Magnetic moments of ScWMn11 (Cm)

The starting structure is that of TbWFe11 (Imm2), with Fe replaced by Mn, and Tb replaced by Sc.

VASP relaxed the atoms and the lattice in PBE, with PBE PAW potentials (Sc_sv, Mn_pv, W_sv), a 520 eV cutoff, Gaussian smearing of 0.1 eV and 6×6×2 k-points along the computed cell's own vectors. The spins are collinear and spin–orbit coupling is left out, so no moment has an orbital part. An atom's moment is the part within a sphere round it, so the atoms' moments needn't add up to the cell's. In a test, such moments on V to Ni lay typically 0.2 to 0.4 μB from measured ordered moments. In a test, a search of spin orders like the one below ended with antiparallel spins for three in four known antiferromagnets, and with parallel ones for seven in eight ferromagnets.

Computing times, on virtual CPUs of a shared Intel Xeon server
Method | k-points | Work | Runs | Total CPU time
PBE (VASP) | 6×6×2 | 1 cell of 26 atoms, relaxed | 14 | 58 h
A total includes any relaxation, mostly from another method's geometry, and further runs for band edges, spin states, other properties or references, whose cells and meshes can differ.

The relaxed crystal lies within 0.1 Å of the higher symmetry Imm2. In a test of crystals so near a higher symmetry, about one in twenty had stopped over 1 meV per atom short of its minimum. The PBE formation energy is against the pure elements, each relaxed by the same method, and has no fitted corrections. In a test on known compounds, such values lay typically 0.05 eV per atom from measured enthalpies, and over 0.18 in one case of ten. It doesn't show whether the crystal is stable against other compounds.

Property | Method and value
Net spin moment of the 26-atom cell | PBE gives 0.00 μB
Formation energy | PBE gives −0.011 eV/atom
Volume | PBE gives 12.27 Å³ per atom

In PBE the state given has antiparallel spins that cancel, and no gap or one of under 0.1 eV. Its spins started with sizes of 4 μB on some of the Mn. The cell was doubled to hold this order. The crystal was first relaxed from a start with parallel spins, and two other patterns of signs were then tried at that geometry. The lower lay 4 meV per atom of Mn below the first state, so it was relaxed in its turn and is the one given. The first had antiparallel spins that don't cancel, with a net moment of 0.34 μB for this cell. So small a difference leaves the true order open. The relaxation kept the symmetry of the atoms and their starting spins. Any distortions of under 0.02 Å were then averaged out. The crystal started in the space group Imm2 and ended in Cm. That change may belong to this one state at 0 K, and need not be seen in a sample.

The crystal is monoclinic (Cm). Its 26-atom cell in JSON:
{"lattice_angstrom": [[4.6082, 0.0, 0.0], [2.3041, 4.2112, 4.1369], [0.0, -8.3653, 8.2152]], "species": ["Sc", "Sc", "Mn", "Mn", "Mn", "Mn", "Mn", "Mn", "Mn", "Mn", "Mn", "Mn", "Mn", "Mn", "Mn", "Mn", "Mn", "Mn", "Mn", "Mn", "Mn", "Mn", "Mn", "Mn", "W", "W"], "fractional": [[0.502, 0.996, 0.4987], [0.002, 0.996, 0.9987], [0.6074, 0.7852, 0.8923], [0.3972, 0.2055, 0.1001], [0.3873, 0.2253, 0.8921], [0.6093, 0.7813, 0.113], [0.9944, 0.5067, 0.4963], [0.9988, 0.5067, 0.9963], [0.7494, 0.9932, 0.2538], [0.7575, 0.9932, 0.7538], [0.6746, 0.6509, 0.3253], [0.1827, 0.6346, 0.1808], [0.3181, 0.3638, 0.3175], [0.1074, 0.7852, 0.3923], [0.8972, 0.2055, 0.6001], [0.8873, 0.2253, 0.3921], [0.1093, 0.7813, 0.613], [0.4944, 0.5067, 0.9963], [0.4988, 0.5067, 0.4963], [0.2494, 0.9932, 0.7538], [0.2575, 0.9932, 0.2538], [0.1746, 0.6509, 0.8253], [0.6827, 0.6346, 0.6808], [0.8181, 0.3638, 0.8175], [0.8212, 0.3576, 0.1799], [0.3212, 0.3576, 0.6799]]}

Spin moments in μB, in the same order of atoms:
PBE: 0.01 −0.01 1.23 0.81 0.34 1.04 0.05 −0.05 0.09 −0.09 0.58 −1.69 1.67 −1.23 −0.81 −0.34 −1.04 −0.05 0.05 −0.09 0.09 −0.58 1.69 −1.67 −0.10 0.10